Relaxed structures: MgSbSe3

In MgSbSe3, a fraction x of the Sb atoms was replaced by As. Every composition used one cell of 10 atoms with 2 of these sites, and the atoms and the lattice relaxed.

MgSbSe3 (R-3), relaxed in HSE06+D3 (VASP):
{"group": "R-3", "cell": {"a": 6.665, "c": 21.042}, "sites": [["Mg", "6c", 0, 0, 0.1662], ["Sb", "6c", 0, 0, 0.4353], ["Se", "18f", 0.0016, 0.3668, 0.415]]}

MgSbSe3 (R-3), relaxed in PBEsol+D3 (SIESTA):
{"group": "R-3", "cell": {"a": 6.652, "c": 20.018}, "sites": [["Mg", "6c", 0, 0, 0.1638], ["Sb", "6c", 0, 0, 0.4308], ["Se", "18f", 0.0091, 0.3804, 0.4096]]}

Mg2SbAsSe6 (R3), relaxed in rev-vdW-DF2 (VASP):
{"group": "R3", "cell": {"a": 6.619, "c": 20.372}, "sites": [["As", "3a", 0, 0, 0.4393], ["Mg", "3a", 0, 0, 0.1636], ["Mg", "3a", 0, 0, 0.8313], ["Sb", "3a", 0, 0, 0.568], ["Se", "9b", 0.0021, 0.6529, 0.4119], ["Se", "9b", 0.042, 0.3343, 0.9207]]}

Mg2SbAsSe6 (R3), relaxed in r2SCAN+D3(BJ) (VASP):
{"group": "R3", "cell": {"a": 6.58, "c": 20.437}, "sites": [["As", "3a", 0, 0, 0.4398], ["Mg", "3a", 0, 0, 0.1641], ["Mg", "3a", 0, 0, 0.8314], ["Sb", "3a", 0, 0, 0.5663], ["Se", "9b", 0.0015, 0.6567, 0.4133], ["Se", "9b", 0.0375, 0.3338, 0.9195]]}

Mg2SbAsSe6 (R3), relaxed in LDA (Quantum ESPRESSO):
{"group": "R3", "cell": {"a": 6.491, "c": 19.928}, "sites": [["As", "3a", 0, 0, 0.5614], ["Mg", "3a", 0, 0, 0.1687], ["Mg", "3a", 0, 0, 0.8363], ["Sb", "3a", 0, 0, 0.4316], ["Se", "9b", 0.0008, 0.3769, 0.4116], ["Se", "9b", 0.0174, 0.6818, 0.9224]]}

Mg2SbAsSe6 (R3), relaxed in PBEsol+D3 (SIESTA):
{"group": "R3", "cell": {"a": 6.564, "c": 19.897}, "sites": [["As", "3a", 0, 0, 0.4374], ["Mg", "3a", 0, 0, 0.1634], ["Mg", "3a", 0, 0, 0.8318], ["Sb", "3a", 0, 0, 0.5689], ["Se", "9b", 0.0034, 0.6488, 0.4094], ["Se", "9b", 0.0459, 0.3355, 0.9234]]}

MgAsSe3 (R-3), relaxed in rev-vdW-DF2 (VASP):
{"group": "R-3", "cell": {"a": 6.526, "c": 20.198}, "sites": [["As", "6c", 0, 0, 0.4391], ["Mg", "6c", 0, 0, 0.168], ["Se", "18f", 0.0044, 0.353, 0.5878]]}

MgAsSe3 (R-3), relaxed in r2SCAN+D3(BJ) (VASP):
{"group": "R-3", "cell": {"a": 6.482, "c": 20.299}, "sites": [["As", "6c", 0, 0, 0.4404], ["Mg", "6c", 0, 0, 0.1672], ["Se", "18f", 0.0019, 0.3475, 0.5862]]}

MgAsSe3 (R-3), relaxed in PBEsol+D3 (SIESTA):
{"group": "R-3", "cell": {"a": 6.473, "c": 19.733}, "sites": [["As", "6c", 0, 0, 0.4377], ["Mg", "6c", 0, 0, 0.1683], ["Se", "18f", 0.0054, 0.358, 0.5904]]}
